Relaxed structures: CdZnW2O8

A uniaxial stress strained CdZnW2O8 along [010]. Positive strain is tensile. Indices refer to the conventional cell of the ordered crystal (P2). The atoms and the rest of the lattice relaxed, so that the only stress is the imposed one.

CdZnW2O8 (P2), relaxed in LDA (VASP):
{"group": "P2", "cell": {"a": 4.782, "b": 5.769, "c": 4.97, "beta": 90.9}, "sites": [["Cd", "1c", 0.5, 0.3222, 0], ["O", "2e", 0.2004, 0.0949, 0.188], ["O", "2e", 0.2201, 0.8924, 0.689], ["O", "2e", 0.2525, 0.3789, 0.6283], ["O", "2e", 0.2541, 0.6324, 0.1613], ["W", "1a", 0, 0.8192, 0], ["W", "1b", 0, 0.175, 0.5], ["Zn", "1d", 0.5, 0.6864, 0.5]]}

CdZnW2O8 (P2), -3% uniaxial strain along [010], relaxed in LDA (VASP):
{"group": "P2", "cell": {"a": 4.847, "b": 5.596, "c": 5.004, "beta": 91.27}, "sites": [["Cd", "1c", 0.5, 0.316, 0], ["O", "2e", 0.197, 0.0979, 0.1898], ["O", "2e", 0.2184, 0.8912, 0.6909], ["O", "2e", 0.2533, 0.3846, 0.6283], ["O", "2e", 0.2541, 0.6278, 0.1605], ["W", "1a", 0, 0.8168, 0], ["W", "1b", 0, 0.178, 0.5], ["Zn", "1d", 0.5, 0.6862, 0.5]]}

CdZnW2O8 (P2), -1.5% uniaxial strain along [010], relaxed in LDA (VASP):
{"group": "P2", "cell": {"a": 4.814, "b": 5.682, "c": 4.987, "beta": 91.08}, "sites": [["Cd", "1c", 0.5, 0.3194, 0], ["O", "2e", 0.1987, 0.0964, 0.1888], ["O", "2e", 0.2192, 0.8918, 0.6899], ["O", "2e", 0.2529, 0.3817, 0.6282], ["O", "2e", 0.2541, 0.6302, 0.1608], ["W", "1a", 0, 0.818, 0], ["W", "1b", 0, 0.1765, 0.5], ["Zn", "1d", 0.5, 0.686, 0.5]]}

CdZnW2O8 (P2), +1.5% uniaxial strain along [010], relaxed in LDA (VASP):
{"group": "P2", "cell": {"a": 4.753, "b": 5.855, "c": 4.952, "beta": 90.76}, "sites": [["Cd", "1c", 0.5, 0.3248, 0], ["O", "2e", 0.2021, 0.0933, 0.1872], ["O", "2e", 0.2209, 0.8931, 0.6883], ["O", "2e", 0.2521, 0.3758, 0.6287], ["O", "2e", 0.2541, 0.6347, 0.1619], ["W", "1a", 0, 0.8203, 0], ["W", "1b", 0, 0.1736, 0.5], ["Zn", "1d", 0.5, 0.6875, 0.5]]}

CdZnW2O8 (P2), +3% uniaxial strain along [010], relaxed in LDA (VASP):
{"group": "P2", "cell": {"a": 4.727, "b": 5.942, "c": 4.934, "beta": 90.66}, "sites": [["Cd", "1c", 0.5, 0.327, 0], ["O", "2e", 0.2036, 0.0918, 0.1866], ["O", "2e", 0.2216, 0.8937, 0.6877], ["O", "2e", 0.2516, 0.3725, 0.6293], ["O", "2e", 0.2542, 0.6369, 0.1627], ["W", "1a", 0, 0.8213, 0], ["W", "1b", 0, 0.1721, 0.5], ["Zn", "1d", 0.5, 0.6896, 0.5]]}

CdZnW2O8 (P2), +3% uniaxial strain along [010], other dimensions held, relaxed in LDA (VASP):
{"group": "P2", "cell": {"a": 4.783, "b": 5.942, "c": 4.97, "beta": 90.92}, "sites": [["Cd", "1c", 0.5, 0.3259, 0], ["O", "2e", 0.2007, 0.093, 0.1875], ["O", "2e", 0.2189, 0.8922, 0.6887], ["O", "2e", 0.2512, 0.3702, 0.6297], ["O", "2e", 0.2539, 0.6383, 0.1618], ["W", "1a", 0, 0.8217, 0], ["W", "1b", 0, 0.1718, 0.5], ["Zn", "1d", 0.5, 0.6932, 0.5]]}
